Relaxed structures: RuIr5

Films of RuIr5 with (110) faces were cut to different thicknesses. Each has the bulk's composition, and bare surfaces. Indices refer to the conventional cell of the ordered crystal (P4/mmm). On the cubic axes of the simpler crystal in which Ru and Ir aren't told apart, (110) is of the type {100}. The in-plane lattice was held at the bulk's, and all atoms relaxed.

RuIr5 (P4/mmm), relaxed in r2SCAN:
{"group": "P4/mmm", "cell": {"a": 2.711, "c": 11.504}, "sites": [["Ir", "1d", 0.5, 0.5, 0.5], ["Ir", "2g", 0, 0, 0.3335], ["Ir", "2h", 0.5, 0.5, 0.1638], ["Ru", "1a", 0, 0, 0]]}

RuIr5 (P4/mmm), relaxed in PBEsol:
{"group": "P4/mmm", "cell": {"a": 2.701, "c": 11.456}, "sites": [["Ir", "1d", 0.5, 0.5, 0.5], ["Ir", "2g", 0, 0, 0.3334], ["Ir", "2h", 0.5, 0.5, 0.1637], ["Ru", "1a", 0, 0, 0]]}

The (110) surface of RuIr5 (P4/mmm), 3.8 Å film, relaxed in r2SCAN:
12
Lattice="11.5036 0 0 0 3.8334 0 0 0 14.9096" pbc="T T F"
Ir 1.912 0 6.609
Ir 5.752 0 6.597
Ir 9.592 0 6.609
Ru 0 1.917 6.626
Ir 3.836 1.917 6.579
Ir 7.667 1.917 6.579
Ru 0 0 8.284
Ir 3.836 0 8.331
Ir 7.667 0 8.331
Ir 1.912 1.917 8.3
Ir 5.752 1.917 8.313
Ir 9.592 1.917 8.3

The (110) surface of RuIr5 (P4/mmm), 3.8 Å film, relaxed in PBEsol:
12
Lattice="11.4561 0 0 0 3.8196 0 0 0 14.9096" pbc="T T F"
Ir 1.904 0 6.605
Ir 5.728 0 6.595
Ir 9.552 0 6.605
Ru 0 1.91 6.631
Ir 3.82 1.91 6.581
Ir 7.636 1.91 6.581
Ru 0 0 8.279
Ir 3.82 0 8.329
Ir 7.636 0 8.329
Ir 1.904 1.91 8.304
Ir 5.728 1.91 8.315
Ir 9.552 1.91 8.304

The (110) surface of RuIr5 (P4/mmm), 5.7 Å film, relaxed in r2SCAN:
18
Lattice="11.5036 0 0 0 3.8334 0 0 0 16.8192" pbc="T T F"
Ir 1.926 0 6.598
Ir 5.752 0 6.574
Ir 9.577 0 6.598
Ru 0 1.917 6.581
Ir 3.815 1.917 6.58
Ir 7.688 1.917 6.58
Ru 0 0 8.41
Ir 3.848 0 8.41
Ir 7.656 0 8.41
Ir 1.841 1.917 8.41
Ir 5.752 1.917 8.41
Ir 9.662 1.917 8.41
Ir 1.926 0 10.222
Ir 5.752 0 10.245
Ir 9.577 0 10.222
Ru 0 1.917 10.238
Ir 3.815 1.917 10.239
Ir 7.688 1.917 10.239

The (110) surface of RuIr5 (P4/mmm), 5.7 Å film, relaxed in PBEsol:
18
Lattice="11.4561 0 0 0 3.8196 0 0 0 16.8192" pbc="T T F"
Ir 1.913 0 6.6
Ir 5.728 0 6.578
Ir 9.543 0 6.6
Ru 0 1.91 6.588
Ir 3.804 1.91 6.582
Ir 7.652 1.91 6.582
Ru 0 0 8.41
Ir 3.828 0 8.41
Ir 7.629 0 8.41
Ir 1.843 1.91 8.41
Ir 5.728 1.91 8.41
Ir 9.613 1.91 8.41
Ir 1.913 0 10.219
Ir 5.728 0 10.241
Ir 9.543 0 10.219
Ru 0 1.91 10.232
Ir 3.804 1.91 10.237
Ir 7.652 1.91 10.237

The (110) surface of RuIr5 (P4/mmm), 7.6 Å film, relaxed in r2SCAN:
24
Lattice="11.5036 0 0 0 3.8334 0 0 0 18.7287" pbc="T T F"
Ir 1.924 0 6.589
Ir 5.752 0 6.566
Ir 9.579 0 6.589
Ru 0 1.917 6.592
Ir 3.822 1.917 6.563
Ir 7.681 1.917 6.563
Ru 0 0 8.307
Ir 3.843 0 8.389
Ir 7.66 0 8.389
Ir 1.877 1.917 8.383
Ir 5.752 1.917 8.374
Ir 9.627 1.917 8.383
Ir 1.877 0 10.346
Ir 9.627 0 10.346
Ir 3.843 1.917 10.339
Ir 7.66 1.917 10.339
Ir 5.752 0 10.355
Ru 0 1.917 10.422
Ru 0 0 12.136
Ir 1.924 1.917 12.14
Ir 9.579 1.917 12.14
Ir 3.822 0 12.165
Ir 7.681 0 12.165
Ir 5.752 1.917 12.163

The (110) surface of RuIr5 (P4/mmm), 7.6 Å film, relaxed in PBEsol:
24
Lattice="11.4561 0 0 0 3.8196 0 0 0 18.7287" pbc="T T F"
Ir 1.911 0 6.596
Ir 5.728 0 6.572
Ir 9.545 0 6.596
Ru 0 1.91 6.602
Ir 3.809 1.91 6.571
Ir 7.647 1.91 6.571
Ru 0 0 8.325
Ir 3.825 0 8.393
Ir 7.631 0 8.393
Ir 1.871 1.91 8.389
Ir 5.728 1.91 8.382
Ir 9.585 1.91 8.389
Ir 1.871 0 10.34
Ir 5.728 0 10.347
Ir 9.585 0 10.34
Ir 3.825 1.91 10.336
Ir 7.631 1.91 10.336
Ru 0 1.91 10.403
Ru 0 0 12.127
Ir 1.911 1.91 12.132
Ir 9.545 1.91 12.132
Ir 3.809 0 12.158
Ir 7.647 0 12.158
Ir 5.728 1.91 12.156
